Relaxed structures: Nb2B3

The amount of Zr in Nb2B3 was varied, by putting it in place of one Nb atom (7-fold site) in cells of 20 and 10 atoms. In each cell the atoms and the lattice relaxed.

Nb2B3 (Cmcm), relaxed in r2SCAN+SOC:
{"group": "Cmcm", "cell": {"a": 3.309, "b": 19.488, "c": 3.128}, "sites": [["B", "4c", 0, 0.3349, 0.75], ["B", "4c", 0, 0.3845, 0.25], ["B", "4c", 0, 0.4771, 0.25], ["Nb", "4c", 0, 0.0689, 0.25], ["Nb", "4c", 0, 0.2024, 0.75]]}

Nb2B3 (Cmcm), relaxed in HSE06:
{"group": "Cmcm", "cell": {"a": 3.289, "b": 19.416, "c": 3.117}, "sites": [["B", "4c", 0, 0.3346, 0.75], ["B", "4c", 0, 0.3843, 0.25], ["B", "4c", 0, 0.4771, 0.25], ["Nb", "4c", 0, 0.0689, 0.25], ["Nb", "4c", 0, 0.2025, 0.75]]}

Zr substituting for Nb (7-fold site) in Nb2B3 (Cmcm), 12.5% Zr, relaxed in r2SCAN:
20
Lattice="-3.3315 -0.0002 3.1362 3.3315 0.0002 3.1362 1.6664 9.8171 0" pbc="T T T"
Nb 0.001 1.346 0.784
Zr 1.666 5.805 0.784
B -1.666 2.255 2.349
Nb 1.666 8.48 2.349
B -1.666 0.453 2.351
B 1.666 0.453 2.354
B 1.666 2.255 2.355
Nb 0 3.935 2.353
B 0.001 6.633 2.352
B 3.332 6.633 2.352
Nb -0.001 1.33 3.92
B -1.666 3.202 3.92
B 1.666 3.233 3.92
Nb 1.668 5.852 3.92
B 0.01 7.569 3.92
B 3.322 7.571 3.92
B 0.001 9.375 3.92
B 3.332 9.375 3.92
Nb 0 3.935 5.488
Nb 1.666 8.48 5.492

Zr substituting for Nb (7-fold site) in Nb2B3 (Cmcm), 12.5% Zr, relaxed in PBEsol:
20
Lattice="-3.304 -0.0003 3.1249 3.304 0.0003 3.1249 1.6528 9.7725 0" pbc="T T T"
Nb 0 1.341 0.781
Zr 1.652 5.777 0.781
B -1.652 0.451 2.342
B 1.652 0.452 2.345
B -1.652 2.249 2.34
B 1.652 2.249 2.347
Nb 0 3.924 2.344
B 0.001 6.593 2.344
B 3.305 6.593 2.344
Nb 1.653 8.44 2.34
Nb 0 1.327 3.906
B -1.652 3.192 3.906
B 1.653 3.227 3.906
Nb 1.654 5.822 3.906
B 0.011 7.53 3.906
B 3.294 7.532 3.906
B 0.002 9.332 3.906
B 3.305 9.331 3.906
Nb 0 3.924 5.468
Nb 1.653 8.44 5.472

Zr substituting for Nb (7-fold site) in Nb2B3 (Cmcm), 12.5% Zr, relaxed in r2SCAN+SOC:
20
Lattice="-3.3322 -0.0001 3.1364 3.3322 0.0001 3.1364 1.6665 9.8138 0" pbc="T T T"
Nb 0.001 1.345 0.784
Zr 1.666 5.804 0.784
B -1.666 2.255 2.349
Nb 1.666 8.477 2.348
B -1.666 0.453 2.351
B 1.666 0.453 2.354
B 1.666 2.255 2.355
Nb 0 3.935 2.353
B 0 6.63 2.352
B 3.332 6.63 2.352
Nb -0.001 1.33 3.921
B -1.666 3.2 3.921
B 1.666 3.232 3.92
Nb 1.668 5.85 3.92
B 0.011 7.567 3.921
B 3.322 7.568 3.92
B 0.001 9.372 3.921
B 3.332 9.371 3.92
Nb 0 3.935 5.488
Nb 1.666 8.477 5.493

Zr substituting for Nb (7-fold site) in Nb2B3 (Cmcm), 12.5% Zr, relaxed in HSE06:
20
Lattice="-3.3104 -0.0002 3.1271 3.3104 0.0002 3.1271 1.6557 9.7774 0" pbc="T T T"
Nb 0.001 1.342 0.782
Zr 1.655 5.782 0.782
B -1.655 0.452 2.344
B 1.655 0.452 2.347
B -1.655 2.248 2.343
B 1.655 2.248 2.348
Nb 0 3.92 2.346
B 0.001 6.6 2.345
B 3.311 6.6 2.345
Nb 1.656 8.444 2.341
Nb -0.001 1.324 3.909
B -1.656 3.195 3.909
B 1.655 3.228 3.909
Nb 1.657 5.828 3.909
B 0.01 7.537 3.909
B 3.301 7.539 3.909
B 0.001 9.337 3.909
B 3.311 9.337 3.909
Nb 0 3.92 5.472
Nb 1.656 8.444 5.476

Zr substituting for Nb (7-fold site) in Nb2B3 (Cmcm), 25% Zr, relaxed in r2SCAN:
10
Lattice="0 0 -3.1437 -3.3565 0 0 -1.6783 9.9074 0" pbc="T T T"
Nb -3.357 1.332 -2.358
B -1.678 3.209 -2.358
Zr -1.678 5.866 -2.358
B -3.357 7.671 -2.358
B -3.357 9.471 -2.358
B -1.678 0.458 -0.786
B -1.678 2.256 -0.786
Nb -3.357 3.921 -0.786
B -3.357 6.771 -0.786
Nb -1.678 8.583 -0.786

Zr substituting for Nb (7-fold site) in Nb2B3 (Cmcm), 25% Zr, relaxed in PBEsol:
10
Lattice="0 0 -3.1326 -3.3272 0 0 -1.6636 9.8562 0" pbc="T T T"
Nb -3.327 1.329 -2.349
B -1.664 3.2 -2.349
Zr -1.664 5.834 -2.349
B -3.327 7.625 -2.349
B -3.327 9.42 -2.349
B -1.664 0.456 -0.783
B -1.664 2.25 -0.783
Nb -3.327 3.909 -0.783
B -3.327 6.723 -0.783
Nb -1.664 8.535 -0.783

Zr substituting for Nb (7-fold site) in Nb2B3 (Cmcm), 25% Zr, relaxed in r2SCAN+SOC:
10
Lattice="0 0 -3.1442 -3.356 0 0 -1.678 9.907 0" pbc="T T T"
Nb -3.356 1.332 -2.358
B -1.678 3.209 -2.358
Zr -1.678 5.865 -2.358
B -3.356 7.67 -2.358
B -3.356 9.47 -2.358
B -1.678 0.459 -0.786
B -1.678 2.256 -0.786
Nb -3.356 3.921 -0.786
B -3.356 6.77 -0.786
Nb -1.678 8.583 -0.786

Zr substituting for Nb (7-fold site) in Nb2B3 (Cmcm), 25% Zr, relaxed in HSE06:
10
Lattice="0 0 -3.1334 -3.3349 0 0 -1.6675 9.8714 0" pbc="T T T"
Nb -3.335 1.331 -2.35
B -1.667 3.202 -2.35
Zr -1.667 5.846 -2.35
B -3.335 7.642 -2.35
B -3.335 9.436 -2.35
B -1.667 0.457 -0.783
B -1.667 2.249 -0.783
Nb -3.335 3.908 -0.783
B -3.335 6.74 -0.783
Nb -1.667 8.546 -0.783
